Relaxed structures: SrMgAuSi2

In SrMgAuSi2, every Au atom was replaced by Cu, Pd or Ag. Each began in the structure of SrMgAuSi2, and the atoms and the lattice relaxed within its symmetry.

SrMgAuSi2 (I-4m2), relaxed in PBEsol (our DFT code):
{"group": "I-4m2", "cell": {"a": 4.293, "c": 10.83}, "sites": [["Au", "2d", 0, 0.5, 0.75], ["Mg", "2c", 0, 0.5, 0.25], ["Si", "4e", 0, 0, 0.3913], ["Sr", "2a", 0, 0, 0]]}

SrMgAuSi2 (I-4m2), relaxed in SG4 (VASP):
{"group": "I-4m2", "cell": {"a": 4.287, "c": 10.817}, "sites": [["Au", "2d", 0, 0.5, 0.75], ["Mg", "2c", 0, 0.5, 0.25], ["Si", "4e", 0, 0, 0.3913], ["Sr", "2a", 0, 0, 0]]}

SrMgAuSi2 (I-4m2), relaxed in r2SCAN+D3(BJ)-ATM (our DFT code):
{"group": "I-4m2", "cell": {"a": 4.314, "c": 10.835}, "sites": [["Au", "2d", 0, 0.5, 0.75], ["Mg", "2c", 0, 0.5, 0.25], ["Si", "4e", 0, 0, 0.3915], ["Sr", "2a", 0, 0, 0]]}

SrMgAuSi2 (I-4m2), relaxed in HISS+SOC (our DFT code):
{"group": "I-4m2", "cell": {"a": 4.323, "c": 10.827}, "sites": [["Au", "2d", 0, 0.5, 0.75], ["Mg", "2c", 0, 0.5, 0.25], ["Si", "4e", 0, 0, 0.3917], ["Sr", "2a", 0, 0, 0]]}

SrMgCuSi2 (I-4m2), relaxed in PBEsol (our DFT code):
{"group": "I-4m2", "cell": {"a": 4.236, "c": 10.662}, "sites": [["Cu", "2d", 0, 0.5, 0.75], ["Mg", "2c", 0, 0.5, 0.25], ["Si", "4e", 0, 0, 0.3885], ["Sr", "2a", 0, 0, 0]]}

SrMgCuSi2 (I-4m2), relaxed in SG4 (VASP):
{"group": "I-4m2", "cell": {"a": 4.237, "c": 10.665}, "sites": [["Cu", "2d", 0, 0.5, 0.75], ["Mg", "2c", 0, 0.5, 0.25], ["Si", "4e", 0, 0, 0.3887], ["Sr", "2a", 0, 0, 0]]}

SrMgCuSi2 (I-4m2), relaxed in LDA (GPAW):
{"group": "I-4m2", "cell": {"a": 4.197, "c": 10.557}, "sites": [["Cu", "2d", 0, 0.5, 0.75], ["Mg", "2c", 0, 0.5, 0.25], ["Si", "4e", 0, 0, 0.388], ["Sr", "2a", 0, 0, 0]]}

SrMgCuSi2 (I-4m2), relaxed in r2SCAN+D3(BJ)-ATM (our DFT code):
{"group": "I-4m2", "cell": {"a": 4.26, "c": 10.661}, "sites": [["Cu", "2d", 0, 0.5, 0.75], ["Mg", "2c", 0, 0.5, 0.25], ["Si", "4e", 0, 0, 0.3885], ["Sr", "2a", 0, 0, 0]]}

SrMgCuSi2 (I-4m2), relaxed in HSE06 (our DFT code):
{"group": "I-4m2", "cell": {"a": 4.291, "c": 10.802}, "sites": [["Cu", "2d", 0, 0.5, 0.75], ["Mg", "2c", 0, 0.5, 0.25], ["Si", "4e", 0, 0, 0.3903], ["Sr", "2a", 0, 0, 0]]}

SrMgCuSi2 (I-4m2), relaxed in HISS+SOC (our DFT code):
{"group": "I-4m2", "cell": {"a": 4.286, "c": 10.781}, "sites": [["Cu", "2d", 0, 0.5, 0.75], ["Mg", "2c", 0, 0.5, 0.25], ["Si", "4e", 0, 0, 0.3908], ["Sr", "2a", 0, 0, 0]]}

SrMgPdSi2 (I-4m2), relaxed in SG4 (VASP):
{"group": "I-4m2", "cell": {"a": 4.22, "c": 10.806}, "sites": [["Mg", "2c", 0, 0.5, 0.25], ["Pd", "2d", 0, 0.5, 0.75], ["Si", "4e", 0, 0, 0.3904], ["Sr", "2a", 0, 0, 0]]}

SrMgPdSi2 (I-4m2), relaxed in LDA (GPAW):
{"group": "I-4m2", "cell": {"a": 4.189, "c": 10.707}, "sites": [["Mg", "2c", 0, 0.5, 0.25], ["Pd", "2d", 0, 0.5, 0.75], ["Si", "4e", 0, 0, 0.3898], ["Sr", "2a", 0, 0, 0]]}

SrMgPdSi2 (I-4m2), relaxed in r2SCAN+D3(BJ)-ATM (our DFT code):
{"group": "I-4m2", "cell": {"a": 4.247, "c": 10.812}, "sites": [["Mg", "2c", 0, 0.5, 0.25], ["Pd", "2d", 0, 0.5, 0.75], ["Si", "4e", 0, 0, 0.3906], ["Sr", "2a", 0, 0, 0]]}

SrMgPdSi2 (I-4m2), relaxed in HSE06 (our DFT code):
{"group": "I-4m2", "cell": {"a": 4.264, "c": 10.857}, "sites": [["Mg", "2c", 0, 0.5, 0.25], ["Pd", "2d", 0, 0.5, 0.75], ["Si", "4e", 0, 0, 0.3911], ["Sr", "2a", 0, 0, 0]]}

SrMgPdSi2 (I-4m2), relaxed in HISS+SOC (our DFT code):
{"group": "I-4m2", "cell": {"a": 4.26, "c": 10.835}, "sites": [["Mg", "2c", 0, 0.5, 0.25], ["Pd", "2d", 0, 0.5, 0.75], ["Si", "4e", 0, 0, 0.3917], ["Sr", "2a", 0, 0, 0]]}

SrMgAgSi2 (I-4m2), relaxed in PBEsol (our DFT code):
{"group": "I-4m2", "cell": {"a": 4.325, "c": 10.928}, "sites": [["Ag", "2d", 0, 0.5, 0.75], ["Mg", "2c", 0, 0.5, 0.25], ["Si", "4e", 0, 0, 0.3924], ["Sr", "2a", 0, 0, 0]]}

SrMgAgSi2 (I-4m2), relaxed in SG4 (VASP):
{"group": "I-4m2", "cell": {"a": 4.322, "c": 10.923}, "sites": [["Ag", "2d", 0, 0.5, 0.75], ["Mg", "2c", 0, 0.5, 0.25], ["Si", "4e", 0, 0, 0.3924], ["Sr", "2a", 0, 0, 0]]}

SrMgAgSi2 (I-4m2), relaxed in LDA (GPAW):
{"group": "I-4m2", "cell": {"a": 4.284, "c": 10.816}, "sites": [["Ag", "2d", 0, 0.5, 0.75], ["Mg", "2c", 0, 0.5, 0.25], ["Si", "4e", 0, 0, 0.3918], ["Sr", "2a", 0, 0, 0]]}

SrMgAgSi2 (I-4m2), relaxed in r2SCAN+D3(BJ)-ATM (our DFT code):
{"group": "I-4m2", "cell": {"a": 4.353, "c": 10.946}, "sites": [["Ag", "2d", 0, 0.5, 0.75], ["Mg", "2c", 0, 0.5, 0.25], ["Si", "4e", 0, 0, 0.3927], ["Sr", "2a", 0, 0, 0]]}

SrMgAgSi2 (I-4m2), relaxed in HSE06 (our DFT code):
{"group": "I-4m2", "cell": {"a": 4.374, "c": 11.059}, "sites": [["Ag", "2d", 0, 0.5, 0.75], ["Mg", "2c", 0, 0.5, 0.25], ["Si", "4e", 0, 0, 0.3938], ["Sr", "2a", 0, 0, 0]]}

SrMgAgSi2 (I-4m2), relaxed in HISS+SOC (our DFT code):
{"group": "I-4m2", "cell": {"a": 4.371, "c": 11.035}, "sites": [["Ag", "2d", 0, 0.5, 0.75], ["Mg", "2c", 0, 0.5, 0.25], ["Si", "4e", 0, 0, 0.3942], ["Sr", "2a", 0, 0, 0]]}

SrMgCuSi2 (I-4m2), held on the lattice of SrMgAuSi2, relaxed in r2SCAN (our DFT code):
{"group": "I-4m2", "cell": {"a": 4.337, "c": 10.875}, "sites": [["Cu", "2d", 0, 0.5, 0.75], ["Mg", "2c", 0, 0.5, 0.25], ["Si", "4e", 0, 0, 0.3889], ["Sr", "2a", 0, 0, 0]]}

SrMgCuSi2 (I-4m2), held on the lattice of SrMgAuSi2, relaxed in PBEsol (our DFT code):
{"group": "I-4m2", "cell": {"a": 4.293, "c": 10.83}, "sites": [["Cu", "2d", 0, 0.5, 0.75], ["Mg", "2c", 0, 0.5, 0.25], ["Si", "4e", 0, 0, 0.3888], ["Sr", "2a", 0, 0, 0]]}

SrMgCuSi2 (I-4m2), held on the lattice of SrMgAuSi2, relaxed in SG4 (VASP):
{"group": "I-4m2", "cell": {"a": 4.287, "c": 10.817}, "sites": [["Cu", "2d", 0, 0.5, 0.75], ["Mg", "2c", 0, 0.5, 0.25], ["Si", "4e", 0, 0, 0.389], ["Sr", "2a", 0, 0, 0]]}

SrMgCuSi2 (I-4m2), held on the lattice of SrMgAuSi2, relaxed in LDA (GPAW):
{"group": "I-4m2", "cell": {"a": 4.259, "c": 10.744}, "sites": [["Cu", "2d", 0, 0.5, 0.75], ["Mg", "2c", 0, 0.5, 0.25], ["Si", "4e", 0, 0, 0.3883], ["Sr", "2a", 0, 0, 0]]}

SrMgCuSi2 (I-4m2), held on the lattice of SrMgAuSi2, relaxed in r2SCAN+D3(BJ)-ATM (our DFT code):
{"group": "I-4m2", "cell": {"a": 4.314, "c": 10.835}, "sites": [["Cu", "2d", 0, 0.5, 0.75], ["Mg", "2c", 0, 0.5, 0.25], ["Si", "4e", 0, 0, 0.3889], ["Sr", "2a", 0, 0, 0]]}

SrMgCuSi2 (I-4m2), held on the lattice of SrMgAuSi2, relaxed in HSE06 (our DFT code):
{"group": "I-4m2", "cell": {"a": 4.334, "c": 10.902}, "sites": [["Cu", "2d", 0, 0.5, 0.75], ["Mg", "2c", 0, 0.5, 0.25], ["Si", "4e", 0, 0, 0.3906], ["Sr", "2a", 0, 0, 0]]}

SrMgCuSi2 (I-4m2), held on the lattice of SrMgAuSi2, relaxed in HISS+SOC (our DFT code):
{"group": "I-4m2", "cell": {"a": 4.323, "c": 10.827}, "sites": [["Cu", "2d", 0, 0.5, 0.75], ["Mg", "2c", 0, 0.5, 0.25], ["Si", "4e", 0, 0, 0.3908], ["Sr", "2a", 0, 0, 0]]}
